Computed properties of Bi6Se2S4Te3 (Cm)

Bi6Se2S4Te3 was modelled from Bi2Se2Te (R-3m) by replacing 66.7% of the Se by S in an ordered pattern.

Method
The geometry is from HSE06+D3 (VASP, 450 eV cutoff) under symmetry constraints. Values from r2SCAN+D3(BJ) (VASP) and the machine-learned potential PET-OMat-S+D3(BJ) follow a separate relaxation.

Computing times, on virtual CPUs of a shared Intel Xeon server
Method | k-points | One run
HSE06+D3 (VASP) | 2×2×2 | 5.3 min on 16 CPUs
r2SCAN+D3(BJ) (VASP) | 4×4×3 | 4.3 min on 6 CPUs
revTPSS (VASP) | 4×4×3 | 10 min on 2 CPUs
PBEsol0 (VASP) | 2×2×2 | 3.9 min on 12 CPUs
PET-OMat-S+D3(BJ) | n/a | under 1 s on 1 CPU
One run is the wall time to compute the 15-atom cell from scratch, at fixed geometry with those k-points, plus any analysis of its bands, orbitals and charges, which differs between methods. Semilocal runs correct the energies, forces and stresses of HSE06+D3 (VASP) for a coarse k-mesh, and a single run's time leaves them out.

Spin-orbit coupling is left out of the properties listed below, though the crystal holds Bi and Te. The formation energy's elemental references include the S8 molecule. HSE06+D3 (VASP): In tests on layered crystals, this functional mostly had a layer's own lattice within 1%, but put the layers 2 to 3% too far apart. The HSE06+D3 k-mesh is coarse, which can put its gap about 0.05 eV off.

Structure
Monoclinic, Cm (No. 8), with a = 7.213 Å, b = 12.494 Å, c = 10.206 Å, β = 103.6°
S 2a (0.782, 0, 0.3474), 4b (0.216, 0.3343, 0.6493), 2a (0.216, 0, 0.6492)
Se 4b (0.288, 0.1668, 0.3647)
Te 2a (0.001, 0, 0.9961), 4b (0.498, 0.1677, 0.9969)
Bi 4b (0.094, 0.1664, 0.7817), 2a (0.595, 0, 0.7824), 4b (0.402, 0.3350, 0.2132), 2a (0.409, 0, 0.2133)

Stability
At 0 K, PET-OMat-S+D3(BJ) finds no imaginary vibration in a supercell of 60 atoms.

Properties
Property | Method and value
Band gap (eV) | HSE06+D3 gives 1.73, r2SCAN+D3(BJ) gives 1.34
Formation energy (eV/atom) | r2SCAN+D3(BJ) gives −0.343, PET-OMat-S+D3(BJ) gives −0.323
Volume per atom (Å³) | HSE06+D3 gives 29.80, r2SCAN+D3(BJ) gives 29.57, PET-OMat-S+D3(BJ) gives 28.78
Bulk modulus (GPa) | PET-OMat-S+D3(BJ) gives 27

In HSE06+D3 the conduction edge is mainly Bi p. The hybrid PBEsol0 in the program VASP disagrees on the band gap, giving 2.37 eV. Rev-vdW-DF2 in the program VASP disagrees on the band gap, giving 0.86 eV.